Relaxed structures: In2O3

In In2O3, every In atom was replaced by Al or Ga. Each began in the structure of In2O3, and the atoms and the lattice relaxed within its symmetry.

Al2O3 (R-3c), relaxed in PBEsol:
{"group": "R-3c", "cell": {"a": 4.774, "c": 13.015}, "sites": [["Al", "12c", 0, 0, 0.1479], ["O", "18e", 0, 0.3059, 0.25]]}
